Relaxed structures: ZnSnWO6

In ZnSnWO6, a fraction x of the Sn atoms was replaced by Ge. Every composition used one cell of 18 atoms with 2 of these sites, and the atoms and the lattice relaxed.

ZnSnWO6 (P-31c), relaxed in r2SCAN (VASP):
{"group": "P-31c", "cell": {"a": 5.085, "c": 9.032}, "sites": [["O", "12i", 0.0266, 0.3494, 0.6296], ["Sn", "2b", 0, 0, 0], ["W", "2d", "1/3", "2/3", 0.75], ["Zn", "2c", "1/3", "2/3", 0.25]]}

Zn2SnGeW2O12 (P-3), relaxed in r2SCAN (VASP):
{"group": "P-3", "cell": {"a": 5.01, "c": 8.833}, "sites": [["Ge", "1a", 0, 0, 0], ["O", "6g", 0.0201, 0.3506, 0.6331], ["O", "6g", 0.0349, 0.7021, 0.8802], ["Sn", "1b", 0, 0, 0.5], ["W", "2d", "1/3", "2/3", 0.7536], ["Zn", "2d", "1/3", "2/3", 0.2223]]}

ZnGeWO6 (P-31c), relaxed in r2SCAN (VASP):
{"group": "P-31c", "cell": {"a": 4.943, "c": 8.628}, "sites": [["Ge", "2b", 0, 0, 0], ["O", "12i", 0.0291, 0.3341, 0.6227], ["W", "2d", "1/3", "2/3", 0.75], ["Zn", "2c", "1/3", "2/3", 0.25]]}
